Relaxed structures: Ca3As2

In Ca3As2, every Ca atom was replaced by Sr or Ba. Each began in the structure of Ca3As2, and the atoms and the lattice relaxed within its symmetry.

Ba3As2 (P-3m1), relaxed in r2SCAN (GPAW):
{"group": "P-3m1", "cell": {"a": 5.594, "c": 7.125}, "sites": [["As", "2d", "1/3", "2/3", 0.7834], ["Ba", "1a", 0, 0, 0], ["Ba", "2d", "1/3", "2/3", 0.3061]]}

Sr3As2 (P-3m1), held on the lattice of Ca3As2, relaxed in PBEsol (VASP):
{"group": "P-3m1", "cell": {"a": 4.846, "c": 6.671}, "sites": [["As", "2d", "1/3", "2/3", 0.7908], ["Sr", "1a", 0, 0, 0], ["Sr", "2d", "1/3", "2/3", 0.3292]]}

Sr3As2 (P-3m1), held on the lattice of Ca3As2, relaxed in r2SCAN (GPAW) (doubtful: it relaxed to a cell whose proportions differ from the given one's by over 8%):
{"group": "P-3m1", "cell": {"a": 4.792, "c": 7.166}, "sites": [["As", "2d", "1/3", "2/3", 0.7829], ["Sr", "1a", 0, 0, 0], ["Sr", "2d", "1/3", "2/3", 0.3428]]}
